Relaxed structures: PdAu6In2

In PdAu6In2, every Pd atom was replaced by Co, Ni, Cu or Ag. Each began in the structure of PdAu6In2, and the atoms and the lattice relaxed within its symmetry.

PdAu6In2 (C2/m), relaxed in PBEsol (GPAW):
{"group": "C2/m", "cell": {"a": 9.56, "b": 4.135, "c": 8.624, "beta": 112.03}, "sites": [["Au", "4i", 0.0052, 0, 0.669], ["Au", "4i", 0.168, 0.5, 0.8917], ["Au", "4i", 0.1685, 0.5, 0.554], ["In", "4i", 0.1603, 0.5, 0.2165], ["Pd", "2a", 0, 0, 0]]}

CoAu6In2 (C2/m), spin-polarized, relaxed in PBEsol (GPAW):
{"group": "C2/m", "cell": {"a": 9.206, "b": 4.08, "c": 8.701, "beta": 108.98}, "sites": [["Au", "4i", 0.004, 0, 0.6756], ["Au", "4i", 0.1668, 0.5, 0.5554], ["Au", "4i", 0.1688, 0.5, 0.8966], ["Co", "2a", 0, 0, 0], ["In", "4i", 0.1582, 0.5, 0.2144]]}

NiAu6In2 (C2/m), relaxed in PBEsol (GPAW):
{"group": "C2/m", "cell": {"a": 9.407, "b": 4.1, "c": 8.568, "beta": 111.07}, "sites": [["Au", "4i", 0.0043, 0, 0.6763], ["Au", "4i", 0.1666, 0.5, 0.554], ["Au", "4i", 0.1702, 0.5, 0.8948], ["In", "4i", 0.156, 0.5, 0.2127], ["Ni", "2a", 0, 0, 0]]}

CuAu6In2 (C2/m), relaxed in PBEsol (GPAW):
{"group": "C2/m", "cell": {"a": 9.353, "b": 3.988, "c": 8.845, "beta": 108.78}, "sites": [["Au", "4i", 0.0009, 0, 0.3221], ["Au", "4i", 0.1556, 0.5, 0.9038], ["Au", "4i", 0.163, 0.5, 0.5562], ["Cu", "2a", 0, 0, 0], ["In", "4i", 0.1727, 0.5, 0.2247]]}

AgAu6In2 (C2/m), relaxed in r2SCAN (VASP):
{"group": "C2/m", "cell": {"a": 9.453, "b": 4.14, "c": 8.917, "beta": 109.42}, "sites": [["Ag", "2a", 0, 0, 0], ["Au", "4i", 0.0028, 0, 0.3296], ["Au", "4i", 0.1621, 0.5, 0.8953], ["Au", "4i", 0.1636, 0.5, 0.5559], ["In", "4i", 0.1745, 0.5, 0.2285]]}

AgAu6In2 (C2/m), relaxed in PBEsol (GPAW):
{"group": "C2/m", "cell": {"a": 9.393, "b": 4.104, "c": 8.849, "beta": 109.54}, "sites": [["Ag", "2a", 0, 0, 0], ["Au", "4i", 0.0002, 0, 0.3299], ["Au", "4i", 0.1634, 0.5, 0.8945], ["Au", "4i", 0.1647, 0.5, 0.5549], ["In", "4i", 0.1719, 0.5, 0.2272]]}
